Relaxed structures: ScInAlN3

A uniaxial stress strained ScInAlN3 along [100]. Positive strain is tensile. Indices refer to the conventional cell of the ordered crystal (Imm2). The atoms and the rest of the lattice relaxed, so that the only stress is the imposed one.

ScInAlN3 (Imm2), -0.5% uniaxial strain along [100], relaxed in PBE (VASP):
{"group": "Imm2", "cell": {"a": 3.111, "b": 4.539, "c": 9.402}, "sites": [["Al", "2a", 0, 0, 0.999], ["In", "2a", 0, 0, 0.6668], ["N", "2b", 0, 0.5, 0.3542], ["N", "2b", 0, 0.5, 0.652], ["N", "2b", 0, 0.5, 0.9929], ["Sc", "2a", 0, 0, 0.3351]]}

ScInAlN3 (Imm2), -1% uniaxial strain along [100], relaxed in PBE (VASP):
{"group": "Imm2", "cell": {"a": 3.096, "b": 4.549, "c": 9.403}, "sites": [["Al", "2a", 0, 0, 0.9991], ["In", "2a", 0, 0, 0.6669], ["N", "2b", 0, 0.5, 0.3542], ["N", "2b", 0, 0.5, 0.6519], ["N", "2b", 0, 0.5, 0.9929], ["Sc", "2a", 0, 0, 0.335]]}

ScInAlN3 (Imm2), -1.5% uniaxial strain along [100], relaxed in PBE (VASP):
{"group": "Imm2", "cell": {"a": 3.08, "b": 4.559, "c": 9.403}, "sites": [["Al", "2a", 0, 0, 0.9992], ["In", "2a", 0, 0, 0.667], ["N", "2b", 0, 0.5, 0.3543], ["N", "2b", 0, 0.5, 0.6517], ["N", "2b", 0, 0.5, 0.9929], ["Sc", "2a", 0, 0, 0.3349]]}

ScInAlN3 (Imm2), -1.5% uniaxial strain along [100], other dimensions held, relaxed in PBE (VASP):
{"group": "Imm2", "cell": {"a": 3.08, "b": 4.529, "c": 9.402}, "sites": [["Al", "2a", 0, 0, 0.9991], ["In", "2a", 0, 0, 0.667], ["N", "2b", 0, 0.5, 0.3543], ["N", "2b", 0, 0.5, 0.6517], ["N", "2b", 0, 0.5, 0.9929], ["Sc", "2a", 0, 0, 0.3349]]}
